Relaxed structures: ZrTaCr2O8

In ZrTaCr2O8, one O atom in 16 (next to 2 Cr and 1 Ta) was replaced by F or S. All runs used one cell of 24 atoms, in which the atoms and the lattice relaxed.

ZrTaCr2O8 (Cmmm), spin-polarized, relaxed in r2SCAN:
{"group": "Cmmm", "cell": {"a": 6.535, "b": 6.543, "c": 6.162}, "sites": [["Cr", "4k", 0, 0, 0.2501], ["O", "4i", 0, 0.1831, 0], ["O", "4j", 0, 0.193, 0.5], ["O", "8o", 0.2017, 0.5, 0.2624], ["Ta", "2c", 0, 0.5, 0.5], ["Zr", "2b", 0, 0.5, 0]]}

ZrTaCr2O8 (Cmmm), spin-polarized, relaxed in PBEsol:
{"group": "Cmmm", "cell": {"a": 6.51, "b": 6.514, "c": 6.135}, "sites": [["Cr", "4k", 0, 0, 0.2499], ["O", "4g", 0.1821, 0, 0], ["O", "4h", 0.1914, 0, 0.5], ["O", "8n", 0, 0.2973, 0.262], ["Ta", "2c", 0, 0.5, 0.5], ["Zr", "2b", 0, 0.5, 0]]}

F substituting for O (next to 2 Cr and 1 Ta) in ZrTaCr2O8 (Cmmm), 1 in 16, spin-polarized, relaxed in r2SCAN:
{"group": "Imm2", "cell": {"a": 6.523, "b": 12.401, "c": 6.602}, "sites": [["Cr", "4d", 0, 0.134, 0.9971], ["Cr", "4d", 0, 0.3778, 0.9967], ["F", "2a", 0, 0, 0.1975], ["O", "2a", 0, 0, 0.8164], ["O", "2b", 0, 0.5, 0.1939], ["O", "2b", 0, 0.5, 0.8025], ["O", "4d", 0, 0.2512, 0.8126], ["O", "4d", 0, 0.2533, 0.182], ["O", "8e", 0.1986, 0.117, 0.4971], ["O", "8e", 0.2017, 0.3809, 0.5005], ["Ta", "2a", 0, 0, 0.5343], ["Ta", "2b", 0, 0.5, 0.4998], ["Zr", "4d", 0, 0.2498, 0.494]]}

F substituting for O (next to 2 Cr and 1 Ta) in ZrTaCr2O8 (Cmmm), 1 in 16, spin-polarized, relaxed in PBEsol:
{"group": "Imm2", "cell": {"a": 6.496, "b": 12.351, "c": 6.57}, "sites": [["Cr", "4d", 0, 0.1344, 0.0037], ["Cr", "4d", 0, 0.3778, 0.0034], ["F", "2a", 0, 0, 0.8019], ["O", "2a", 0, 0, 0.181], ["O", "2b", 0, 0.5, 0.1959], ["O", "2b", 0, 0.5, 0.8078], ["O", "4d", 0, 0.2515, 0.1866], ["O", "4d", 0, 0.2533, 0.819], ["O", "8e", 0.1997, 0.1173, 0.5026], ["O", "8e", 0.2029, 0.3807, 0.4996], ["Ta", "2a", 0, 0, 0.4657], ["Ta", "2b", 0, 0.5, 0.5007], ["Zr", "4d", 0, 0.2498, 0.5064]]}

S substituting for O (next to 2 Cr and 1 Ta) in ZrTaCr2O8 (Cmmm), 1 in 16, spin-polarized, relaxed in r2SCAN:
{"group": "Imm2", "cell": {"a": 6.527, "b": 12.433, "c": 6.798}, "sites": [["Cr", "4d", 0, 0.1384, 0.0081], ["Cr", "4d", 0, 0.3788, 0.0065], ["O", "2a", 0, 0, 0.1707], ["O", "2b", 0, 0.5, 0.2015], ["O", "2b", 0, 0.5, 0.8056], ["O", "4d", 0, 0.2536, 0.8205], ["O", "4d", 0, 0.2589, 0.1921], ["O", "8e", 0.1987, 0.3792, 0.5118], ["O", "8e", 0.1996, 0.1174, 0.4851], ["S", "2a", 0, 0, 0.7984], ["Ta", "2a", 0, 0, 0.4418], ["Ta", "2b", 0, 0.5, 0.5142], ["Zr", "4d", 0, 0.249, 0.513]]}

S substituting for O (next to 2 Cr and 1 Ta) in ZrTaCr2O8 (Cmmm), 1 in 16, spin-polarized, relaxed in PBEsol (doubtful: it relaxed to a cell whose proportions differ from the given one's by over 8%):
{"group": "Imm2", "cell": {"a": 6.494, "b": 12.375, "c": 6.75}, "sites": [["Cr", "4d", 0, 0.1377, 0.0068], ["Cr", "4d", 0, 0.3786, 0.0068], ["O", "2a", 0, 0, 0.1683], ["O", "2b", 0, 0.5, 0.1987], ["O", "2b", 0, 0.5, 0.8079], ["O", "4d", 0, 0.2534, 0.8223], ["O", "4d", 0, 0.2598, 0.1922], ["O", "8e", 0.1999, 0.3791, 0.5133], ["O", "8e", 0.2013, 0.1178, 0.4843], ["S", "2a", 0, 0, 0.7989], ["Ta", "2a", 0, 0, 0.4436], ["Ta", "2b", 0, 0.5, 0.5142], ["Zr", "4d", 0, 0.249, 0.511]]}
